Relaxed structures: Hf3ZrC2S2

In Hf3ZrC2S2, one Zr atom in 4 was replaced by Nb or Sn. All runs used one cell of 32 atoms, in which the atoms and the lattice relaxed.

Nb substituting for Zr in Hf3ZrC2S2 (P3m1), 1 in 4, relaxed in r2SCAN (VASP):
{"group": "P3m1", "cell": {"a": 6.762, "c": 11.994}, "sites": [["C", "1c", "2/3", "1/3", 0.3981], ["C", "1c", "2/3", "1/3", 0.9035], ["C", "3d", 0.1661, 0.3321, 0.9022], ["C", "3d", 0.167, 0.3341, 0.3982], ["Hf", "1a", 0, 0, 0.4981], ["Hf", "1b", "1/3", "2/3", 0.299], ["Hf", "1b", "1/3", "2/3", 0.9976], ["Hf", "3d", 0.3316, 0.1658, 0.9984], ["Hf", "3d", 0.3333, 0.1667, 0.2992], ["Hf", "3d", 0.5002, 0.0004, 0.4984], ["Nb", "1a", 0, 0, 0.8055], ["S", "1a", 0, 0, 0.1495], ["S", "1b", "1/3", "2/3", 0.6455], ["S", "3d", 0.0002, 0.5001, 0.149], ["S", "3d", 0.3288, 0.1644, 0.6471], ["Zr", "3d", 0.5002, 0.0003, 0.7974]]}

Nb substituting for Zr in Hf3ZrC2S2 (P3m1), 1 in 4, relaxed in PBEsol (VASP):
{"group": "P3m1", "cell": {"a": 6.695, "c": 11.934}, "sites": [["C", "1c", "2/3", "1/3", 0.3985], ["C", "1c", "2/3", "1/3", 0.9028], ["C", "3d", 0.1654, 0.3307, 0.901], ["C", "3d", 0.167, 0.3339, 0.3985], ["Hf", "1a", 0, 0, 0.499], ["Hf", "1b", "1/3", "2/3", 0.2981], ["Hf", "1b", "1/3", "2/3", 0.9982], ["Hf", "3d", 0.3321, 0.1661, 0.9994], ["Hf", "3d", 0.3334, 0.1667, 0.2984], ["Hf", "3d", 0.5001, 0.0002, 0.4995], ["Nb", "1a", 0, 0, 0.8038], ["S", "1a", 0, 0, 0.1494], ["S", "1b", "1/3", "2/3", 0.6463], ["S", "3d", 0.0004, 0.5002, 0.1488], ["S", "3d", 0.3283, 0.1642, 0.648], ["Zr", "3d", 0.5003, 0.0007, 0.7967]]}

Sn substituting for Zr in Hf3ZrC2S2 (P3m1), 1 in 4, relaxed in r2SCAN (VASP):
{"group": "P3m1", "cell": {"a": 6.784, "c": 12.231}, "sites": [["C", "1c", "2/3", "1/3", 0.3938], ["C", "1c", "2/3", "1/3", 0.9042], ["C", "3d", 0.1663, 0.3327, 0.396], ["C", "3d", 0.1703, 0.3406, 0.911], ["Hf", "1a", 0, 0, 0.4953], ["Hf", "1b", "1/3", "2/3", 0.0058], ["Hf", "1b", "1/3", "2/3", 0.2998], ["Hf", "3d", 0.3326, 0.1663, 0.298], ["Hf", "3d", 0.3366, 0.1683, 0.002], ["Hf", "3d", 0.5014, 0.0029, 0.4944], ["S", "1a", 0, 0, 0.151], ["S", "1b", "1/3", "2/3", 0.6457], ["S", "3d", 0.3426, 0.1713, 0.6342], ["S", "3d", 0.5002, 0.0005, 0.151], ["Sn", "1a", 0, 0, 0.8066], ["Zr", "3d", 0.5003, 0.0006, 0.8015]]}

Sn substituting for Zr in Hf3ZrC2S2 (P3m1), 1 in 4, relaxed in PBEsol (VASP):
{"group": "P3m1", "cell": {"a": 6.715, "c": 12.139}, "sites": [["C", "1c", "2/3", "1/3", 0.3951], ["C", "1c", "2/3", "1/3", 0.9033], ["C", "3d", 0.1664, 0.3328, 0.3965], ["C", "3d", 0.1696, 0.3393, 0.9084], ["Hf", "1a", 0, 0, 0.496], ["Hf", "1b", "1/3", "2/3", 0.0056], ["Hf", "1b", "1/3", "2/3", 0.2985], ["Hf", "3d", 0.3332, 0.1666, 0.2973], ["Hf", "3d", 0.3369, 0.1684, 0.0029], ["Hf", "3d", 0.5009, 0.0019, 0.4959], ["S", "1a", 0, 0, 0.1505], ["S", "1b", "1/3", "2/3", 0.646], ["S", "3d", 0.3404, 0.1702, 0.6369], ["S", "3d", 0.5001, 0.0002, 0.1507], ["Sn", "1a", 0, 0, 0.8067], ["Zr", "3d", 0.5004, 0.0008, 0.8]]}
